Computed properties of Pb3ZnS2Te2 (Cmm2)

The starting structure is that of Cd3ZnS4 (P-43m), with Cd replaced by Pb and half of the S replaced by Te in one ordered arrangement.

The geometry is from PBEsol (VASP, 450 eV cutoff) under symmetry constraints. Values from the machine-learned potential PET-MAD-S 1.6 follow a separate relaxation.

Computing times, on virtual CPUs of a shared server
Method | k-points | One run
PBEsol (VASP) | 5×5×6 | 3.8 min on 1 CPU
r2SCAN (VASP) | 5×5×6 | 7.1 min on 2 CPUs
PET-MAD-S 1.6 | n/a | under 1 s on 1 CPU
One run is the wall time to compute the 8-atom cell from scratch, at fixed geometry with those k-points, plus any analysis of its bands, orbitals and charges, which differs between methods.

A machine-learned potential finds that this structure, once disturbed, distorts and gains at least 53 meV per atom. The formation energy's elemental references include the S8 molecule.

The crystal is orthorhombic (Cmm2). Its primitive cell in POSCAR format:
Pb3ZnS2Te2
1.0
4.4573 -5.0068 0
4.4573 5.0068 0
0 0 5.9613
S Zn Te Pb
2 1 2 3
Direct
0.2079 0.7921 0.1887
0.7921 0.2079 0.1887
0 0 0.0157
0.7435 0.7435 0.7785
0.2565 0.2565 0.7785
0.5 0 0.4634
0.5 0.5 0.1231
0 0.5 0.4634

Zn has 2 S at 2.32 and 2 Te at 2.69 Å.

Property | PBEsol | PET-MAD-S 1.6
Formation energy (eV/atom) | −0.264 | −0.452
Volume per atom (Å³) | 33.26 | 34.84

It has no band gap in PBEsol.

At 0 K, PET-MAD-S 1.6 finds a vibration that is very soft or unstable.